Tetragonal PdNi4Cu4 from first principles

The starting structure is a calculated one from the Alexandria database (agm006049031).

The geometry is from r2SCAN (our DFT code, 500 eV cutoff) under symmetry constraints. Single-point runs followed with the hybrid HSE06 (our DFT code). Values from PBEsol (our DFT code) follow a separate relaxation.

Computing times, on virtual CPUs of a shared AMD EPYC server
Method | k-points | One run
r2SCAN (our DFT code) | 9×9×9 | 2.4 min on 1 CPU
r2SCAN (VASP) | 9×9×9 | not given
PBEsol (our DFT code) | 9×9×9 | 81 s on 1 CPU
r2SCAN+rVV10 (our DFT code) | 9×9×9 | 84 s on 1 CPU
HSE06 (our DFT code) | 9×9×9 | 1.7 min on 16 CPUs
HSEsol (our DFT code) | 9×9×9 | 91 s on 16 CPUs
PBEsol+DMFT (w2dynamics) | 10×10×10 | not given
One run is the wall time to compute the 9-atom cell from scratch, at fixed geometry with those k-points, plus any analysis of its bands, orbitals and charges, which differs between methods. DMFT's k-points and times are for primitive cells, which can have fewer atoms, and one run covers its bands and all the iterations of its loop.

r2SCAN tends to overstate a metal's moments. HSE06 tends to make a metal's bands too wide and its moments too large, so a GGA is often nearer to measurement. The spins were started parallel, and another order may lie lower.

The crystal is tetragonal (I4/mmm). Its primitive cell in JSON:
{"lattice_angstrom": [[-3.7925, 3.7925, 1.7912], [3.7925, -3.7925, 1.7912], [3.7925, 3.7925, -1.7912]], "species": ["Ni", "Ni", "Ni", "Ni", "Cu", "Cu", "Cu", "Cu", "Pd"], "fractional": [[0.0, 0.3439, 0.3439], [0.0, 0.6561, 0.6561], [0.3439, 0.0, 0.3439], [0.6561, 0.0, 0.6561], [0.3286, 0.3286, 0.6572], [0.6714, 0.6714, 0.3428], [0.3286, 0.6714, 0.0], [0.6714, 0.3286, 0.0], [0.0, 0.0, 0.0]]}

At 0 K, PBEsol finds no imaginary vibration at the zone centre. In r2SCAN it is unstable against its elements.

Property | Method and value
Formation energy (eV/atom) | r2SCAN gives 0.034, PBEsol gives 0.019
Spin moment per atom (μB) | r2SCAN gives 0.24, HSE06 gives 0.30, PBEsol gives 0.14
Volume per atom (Å³) | r2SCAN gives 11.45, PBEsol gives 11.27
Bulk modulus (GPa) | PBEsol gives 196

It has no band gap in r2SCAN, and the states at the Fermi level are mainly Ni d. It has none in HSE06 or HSEsol either. The force field EAM disagrees on the bulk modulus, giving 130 GPa. Dynamical mean-field theory (PBEsol+DMFT in w2dynamics; U = 8.5 eV and J = 0.93 eV on Ni d; U = 5.1 eV and J = 0.7 eV on Pd d) describes the paramagnet at 600 K. Such results depend on U and J. The paramagnet is a Fermi liquid. It has a mass enhancement of 2.2 and no large unscreened d moment.